Relaxed structures: InGa3Te2Se2

In InGa3Te2Se2, one Se atom in 8 (next to 3 Ga) was replaced by P or As. All runs used one cell of 32 atoms, in which the atoms and the lattice relaxed.

InGa3Te2Se2 (P3m1), relaxed in r2SCAN+D3(BJ) (VASP):
{"group": "P3m1", "cell": {"a": 3.987, "c": 16.656}, "sites": [["Ga", "1a", 0, 0, 0.0704], ["Ga", "1c", "2/3", "1/3", 0.4384], ["Ga", "1c", "2/3", "1/3", 0.5843], ["In", "1a", 0, 0, 0.9139], ["Se", "1b", "1/3", "2/3", 0.647], ["Se", "1c", "2/3", "1/3", 0.837], ["Te", "1b", "1/3", "2/3", 0.3607], ["Te", "1c", "2/3", "1/3", 0.1483]]}

P substituting for Se (next to 3 Ga) in InGa3Te2Se2 (P3m1), 1 in 8, spin-polarized, relaxed in r2SCAN+D3(BJ) (VASP):
{"group": "P3m1", "cell": {"a": 7.98, "c": 16.355}, "sites": [["Ga", "1b", "1/3", "2/3", 0.9292], ["Ga", "1c", "2/3", "1/3", 0.4137], ["Ga", "1c", "2/3", "1/3", 0.5628], ["Ga", "3d", 0.1568, 0.3136, 0.4103], ["Ga", "3d", 0.1661, 0.3322, 0.5603], ["Ga", "3d", 0.3334, 0.1667, 0.9291], ["In", "1b", "1/3", "2/3", 0.0888], ["In", "3d", 0.3334, 0.1667, 0.0886], ["P", "1a", 0, 0, 0.3511], ["Se", "1c", "2/3", "1/3", 0.1664], ["Se", "3d", 0.0008, 0.5004, 0.3545], ["Se", "3d", 0.1665, 0.3329, 0.1665], ["Te", "1a", 0, 0, 0.6408], ["Te", "1c", "2/3", "1/3", 0.8499], ["Te", "3d", 0.0015, 0.5007, 0.6397], ["Te", "3d", 0.1667, 0.3333, 0.8501]]}

P substituting for Se (next to 3 Ga) in InGa3Te2Se2 (P3m1), 1 in 8, spin-polarized, relaxed in PBE+D3(BJ) (VASP):
{"group": "P3m1", "cell": {"a": 8.006, "c": 16.063}, "sites": [["Ga", "1b", "1/3", "2/3", 0.9263], ["Ga", "1c", "2/3", "1/3", 0.413], ["Ga", "1c", "2/3", "1/3", 0.5659], ["Ga", "3d", 0.1559, 0.3118, 0.4095], ["Ga", "3d", 0.166, 0.3321, 0.5631], ["Ga", "3d", 0.3334, 0.1667, 0.9261], ["In", "1b", "1/3", "2/3", 0.0895], ["In", "3d", 0.3334, 0.1667, 0.0892], ["P", "1a", 0, 0, 0.3463], ["Se", "1c", "2/3", "1/3", 0.1697], ["Se", "3d", 0.0011, 0.5005, 0.3518], ["Se", "3d", 0.1664, 0.3327, 0.1698], ["Te", "1a", 0, 0, 0.6468], ["Te", "1c", "2/3", "1/3", 0.8441], ["Te", "3d", 0.0017, 0.5008, 0.6456], ["Te", "3d", 0.1667, 0.3334, 0.8444]]}

As substituting for Se (next to 3 Ga) in InGa3Te2Se2 (P3m1), 1 in 8, spin-polarized, relaxed in r2SCAN+D3(BJ) (VASP):
{"group": "P3m1", "cell": {"a": 8.0, "c": 16.368}, "sites": [["As", "1a", 0, 0, 0.3456], ["Ga", "1b", "1/3", "2/3", 0.9288], ["Ga", "1c", "2/3", "1/3", 0.4141], ["Ga", "1c", "2/3", "1/3", 0.5631], ["Ga", "3d", 0.1594, 0.3188, 0.4113], ["Ga", "3d", 0.1664, 0.3329, 0.5613], ["Ga", "3d", 0.3335, 0.1667, 0.9289], ["In", "1b", "1/3", "2/3", 0.0882], ["In", "3d", 0.3336, 0.1668, 0.0883], ["Se", "1c", "2/3", "1/3", 0.1659], ["Se", "3d", 0.0013, 0.5006, 0.3553], ["Se", "3d", 0.1666, 0.3331, 0.1656], ["Te", "1a", 0, 0, 0.6407], ["Te", "1c", "2/3", "1/3", 0.85], ["Te", "3d", 0.0008, 0.5004, 0.6403], ["Te", "3d", 0.1666, 0.3332, 0.8502]]}

As substituting for Se (next to 3 Ga) in InGa3Te2Se2 (P3m1), 1 in 8, spin-polarized, relaxed in PBE+D3(BJ) (VASP):
{"group": "P3m1", "cell": {"a": 8.03, "c": 16.085}, "sites": [["As", "1a", 0, 0, 0.3406], ["Ga", "1b", "1/3", "2/3", 0.9256], ["Ga", "1c", "2/3", "1/3", 0.414], ["Ga", "1c", "2/3", "1/3", 0.5668], ["Ga", "3d", 0.1588, 0.3176, 0.4105], ["Ga", "3d", 0.1665, 0.3329, 0.5639], ["Ga", "3d", 0.3336, 0.1668, 0.9259], ["In", "1b", "1/3", "2/3", 0.0886], ["In", "3d", 0.3338, 0.1669, 0.0889], ["Se", "1c", "2/3", "1/3", 0.1693], ["Se", "3d", 0.0012, 0.5006, 0.3527], ["Se", "3d", 0.1665, 0.3331, 0.1688], ["Te", "1a", 0, 0, 0.6464], ["Te", "1c", "2/3", "1/3", 0.8442], ["Te", "3d", 0.0014, 0.5007, 0.6463], ["Te", "3d", 0.1665, 0.333, 0.8445]]}
